Computed properties of SrRhZn (Imma)

The starting structure is a calculated one from the Alexandria database (agm005596735).

We optimised the atoms and lattice with plane-wave r2SCAN in our DFT code, keeping the symmetry. For comparison we relaxed it with PBEsol (our DFT code).

Computing times, on virtual CPUs of a shared AMD EPYC server
Method | k-points | One run
r2SCAN (our DFT code) | 8×8×8 | 67 s on 1 CPU
PBEsol (our DFT code) | 8×8×8 | 48 s on 1 CPU
MS-B86bl (VASP) | 8×8×8 | not given
revTPSS (VASP) | 8×8×8 | not given
HSE06 (our DFT code) | 7×7×7 | 49 s on 6 CPUs
HISS+SOC (our DFT code) | 7×7×7 | 2.7 min on 16 CPUs
One run is the wall time to compute the 6-atom cell from scratch, at fixed geometry with those k-points, plus any analysis of its bands, orbitals and charges, which differs between methods.

The plasma energy is the unscreened one, from the bands' slopes on the Fermi surface, which was sampled on a fine grid of its own, and not on the k-mesh. It is not the plasmon's energy, which is shifted by transitions between bands. Among metals that have been measured, Drude fits to optical data mostly come within 10% of such values for simple and noble metals. They are up to about 40% lower for transition metals and their compounds, and lower still for strongly correlated ones. The mean over directions is a root mean square. The resistivity is only the part that phonons cause in a perfect, ordered crystal, by the Boltzmann equation with harmonic phonons and no thermal expansion. In tests, half of 74 compounds measured 1.1 to 2 times r2SCAN's value, or 1.2 to 2.1 times PBEsol's, in part from their defects. A quarter measured more, carbides often several times as much, and a few about a third less than was computed. The mean over directions is the inverse of the mean conductivity, and is near a polycrystal's value.

The crystal is orthorhombic (Imma). Its primitive cell in JSON:
{"lattice_angstrom": [[-2.7449, 2.906, 3.6913], [2.7449, -2.906, 3.6913], [2.7449, 2.906, -3.6913]], "species": ["Zn", "Zn", "Sr", "Sr", "Rh", "Rh"], "fractional": [[0.5, 0.5, 0.5], [0.5, 0.0, 0.0], [0.8853, 0.6353, 0.25], [0.1147, 0.3647, 0.75], [0.0, 0.0, 0.0], [0.5, 0.0, 0.5]]}

Property | Method and value
Formation energy (eV/atom) | r2SCAN gives −0.355, PBEsol gives −0.315
Volume per atom (Å³) | r2SCAN gives 19.63, PBEsol gives 19.04
Resistivity from phonons at 300 K (mean over directions), in μΩ cm | r2SCAN gives 39.2, PBEsol gives 35.5
Drude plasma energy (mean over directions), in eV | r2SCAN gives 3.35, PBEsol gives 3.26

It has no band gap in r2SCAN. It has none in HSE06 or HISS+SOC either.

At 0 K, r2SCAN finds no imaginary vibration in a supercell of 48 atoms.